Relaxed structures: VNbO4

In VNbO4, every V atom was replaced by Ti or Mn. Each began in the structure of VNbO4, and the atoms and the lattice relaxed within its symmetry.

MnNbO4 (Cmmm), spin-polarized, not the ground state, relaxed in LDA (SIESTA) (doubtful):
{"group": "Cmmm", "cell": {"a": 6.413, "b": 6.515, "c": 2.915}, "sites": [["Mn", "2c", 0, 0.5, 0.5], ["Nb", "2a", 0, 0, 0], ["O", "4g", 0.1901, 0.5, 0], ["O", "4j", 0, 0.2083, 0.5]]}
